Crystal record: Ag5Hg (P3m1)

The starting structure is that of Ag (P6_3/mmc), with 1/6 of the Ag replaced by Hg in one ordered arrangement.

We optimised the atoms and lattice with plane-wave PBE in VASP, keeping the symmetry. For comparison we relaxed it with the machine-learned potential PET-OMat-S.

Computing times, on virtual CPUs of a shared server
Method | k-points | One run
PBE (VASP) | 12×12×1 | 4.2 min on 1 CPU
PET-OMat-S | n/a | under 1 s on 1 CPU
One run is the wall time to compute the 12-atom cell from scratch, at fixed geometry with those k-points, plus any analysis of its bands, orbitals and charges, which differs between methods.

The density of states is a broadened average over interpolated bands, and can be 20% or more from the value at the Fermi level itself.

The crystal is trigonal (P3m1). Its primitive cell in POSCAR format:
Ag5Hg
1.0
3.0163 0 0
-1.5081 2.6122 0
0 0 28.6144
Ag Hg
10 2
Direct
0 0 0.9952
0.3333 0.6667 0.0763
0.6667 0.3333 0.2511
0 0 0.332
0 0 0.5071
0.6667 0.3333 0.5882
0 0 0.6696
0 0 0.8325
0.3333 0.6667 0.751
0.6667 0.3333 0.9137
0 0 0.1637
0.3333 0.6667 0.4195

Formation energy (eV/atom): PBE gives 0.036, PET-OMat-S gives 0.034
Bulk modulus (GPa): PET-OMat-S gives 76
Density of states within 0.4 eV of E_F (states/eV per atom): PBE gives 0.27

At 0 K, PET-OMat-S finds no imaginary vibration in a supercell of 48 atoms. In PBE it is unstable against its elements.